Relaxed structures: MnBiS2Cl

Biaxial strain was applied to MnBiS2Cl in the (001) plane. Positive strain is tensile. Indices refer to the conventional cell of the ordered crystal (C2/m). The atoms and the rest of the lattice relaxed, so that the only stress is the imposed one.

MnBiS2Cl (C2/m), +1% biaxial strain in the (001) plane, spin-polarized, relaxed in PBEsol (GPAW):
{"group": "C2/m", "cell": {"a": 12.374, "b": 3.873, "c": 9.111, "beta": 90.26}, "sites": [["Bi", "4i", 0.2228, 0.5, 0.2922], ["Cl", "4i", 0.1305, 0.5, 0.9386], ["Mn", "2a", 0, 0, 0], ["Mn", "2c", 0, 0, 0.5], ["S", "4i", 0.0731, 0, 0.2514], ["S", "4i", 0.1361, 0.5, 0.5552]]}

MnBiS2Cl (C2/m), +2% biaxial strain in the (001) plane, spin-polarized, relaxed in PBEsol (GPAW):
{"group": "C2/m", "cell": {"a": 12.496, "b": 3.911, "c": 9.045, "beta": 90.48}, "sites": [["Bi", "4i", 0.2219, 0.5, 0.2926], ["Cl", "4i", 0.1292, 0.5, 0.9391], ["Mn", "2a", 0, 0, 0], ["Mn", "2c", 0, 0, 0.5], ["S", "4i", 0.0743, 0, 0.2521], ["S", "4i", 0.1365, 0.5, 0.5566]]}

MnBiS2Cl (C2/m), +3% biaxial strain in the (001) plane, spin-polarized, relaxed in PBEsol (GPAW):
{"group": "C2/m", "cell": {"a": 12.618, "b": 3.95, "c": 8.983, "beta": 90.74}, "sites": [["Bi", "4i", 0.221, 0.5, 0.293], ["Cl", "4i", 0.1278, 0.5, 0.9398], ["Mn", "2a", 0, 0, 0], ["Mn", "2c", 0, 0, 0.5], ["S", "4i", 0.0752, 0, 0.2529], ["S", "4i", 0.137, 0.5, 0.5582]]}

MnBiS2Cl (C2/m), +3% biaxial strain in the (001) plane, other dimensions held, spin-polarized, relaxed in PBEsol (GPAW):
{"group": "C2/m", "cell": {"a": 12.619, "b": 3.95, "c": 9.182, "beta": 90.08}, "sites": [["Bi", "4i", 0.2196, 0.5, 0.2966], ["Cl", "4i", 0.1261, 0.5, 0.939], ["Mn", "2a", 0, 0, 0], ["Mn", "2c", 0, 0, 0.5], ["S", "4i", 0.075, 0, 0.2532], ["S", "4i", 0.1361, 0.5, 0.5566]]}
